Relaxed structures: Y2Pt9Ag

One point defect at a time was put into Y2Pt9Ag: Y-on-Pt antisite (site 4 of 4); Ag-on-Pt antisite (site 4 of 4). The perfect cell has 24 atoms. Its lattice was held, and the atoms relaxed.

Y2Pt9Ag (P4/mmm), relaxed in PBEsol:
{"group": "P4/mmm", "cell": {"a": 4.02, "c": 12.103}, "sites": [["Ag", "1a", 0, 0, 0], ["Pt", "1c", 0.5, 0.5, 0], ["Pt", "2e", 0, 0.5, 0.5], ["Pt", "2h", 0.5, 0.5, 0.3303], ["Pt", "4i", 0, 0.5, 0.1603], ["Y", "2g", 0, 0, 0.3293]]}

A neutral Y-on-Pt antisite (site 4 of 4) in Y2Pt9Ag (P4/mmm), 24-atom cell, relaxed in PBEsol:
24
Lattice="-4.0198 4.0198 0 -4.0198 -4.0198 0 0 -4.0198 12.1029" pbc="T T T"
Y -4.02 -2.01 1.801
Pt -6.03 0 1.947
Pt -2.01 0 1.947
Pt -4.02 2.01 1.975
Pt -5.953 -2.01 4.041
Pt -2.087 -2.01 4.041
Y -4.02 -4.143 4.109
Y -4.02 0.123 4.109
Pt -4.02 -6.03 6.136
Pt -6.03 -4.02 6.081
Pt -2.01 -4.02 6.081
Pt -4.02 -2.01 6.055
Y -4.02 -4.021 8.124
Pt -6.028 -2.01 8.107
Pt -2.011 -2.01 8.107
Y -4.02 0.001 8.124
Pt -4.02 -2.01 10.04
Pt -6.03 -4.02 10.133
Pt -2.01 -4.02 10.133
Pt -4.02 -6.03 10.16
Ag -4.02 -3.955 12.04
Ag -4.02 -0.065 12.04
Pt -5.997 -2.01 12.054
Pt -2.043 -2.01 12.054

A neutral Ag-on-Pt antisite (site 4 of 4) in Y2Pt9Ag (P4/mmm), 24-atom cell, relaxed in PBEsol:
24
Lattice="-4.0198 4.0198 0 -4.0198 -4.0198 0 0 -4.0198 12.1029" pbc="T T T"
Ag -4.02 -2.01 1.904
Pt -6.03 0 1.943
Pt -2.01 0 1.943
Pt -4.02 2.01 1.95
Y -4.02 -4.037 4.004
Pt -6.034 -2.01 4.007
Pt -2.006 -2.01 4.007
Y -4.02 0.017 4.004
Pt -4.02 -2.01 6.046
Pt -4.02 -6.03 6.082
Pt -2.01 -4.02 6.051
Pt -2.01 0 6.051
Y -4.02 -4.023 8.119
Pt -6.024 -2.01 8.105
Pt -2.016 -2.01 8.105
Y -4.02 0.004 8.119
Pt -4.02 -2.01 10.126
Pt -4.02 -6.03 10.17
Pt -6.03 -4.02 10.161
Pt -2.01 -4.02 10.161
Ag -4.02 -8.024 12.102
Ag -4.02 -4.035 12.102
Pt -5.983 -2.01 12.089
Pt -2.056 -2.01 12.089
